Relaxed structures: CdZn4S5

In CdZn4S5, every Zn atom was replaced by Be, Mg, Cu or Hg. Each began in the structure of CdZn4S5, and the atoms and the lattice relaxed within its symmetry.

CdCu4S5 (R3m), relaxed in PBEsol (VASP):
{"group": "R3m", "cell": {"a": 3.685, "c": 46.429}, "sites": [["Cd", "3a", 0, 0, 0.8699], ["Cu", "3a", 0, 0, 0.0018], ["Cu", "3a", 0, 0, 0.2714], ["Cu", "3a", 0, 0, 0.4613], ["Cu", "3a", 0, 0, 0.7312], ["S", "3a", 0, 0, 0.0498], ["S", "3a", 0, 0, 0.32], ["S", "3a", 0, 0, 0.5091], ["S", "3a", 0, 0, 0.779], ["S", "3a", 0, 0, 0.923]]}
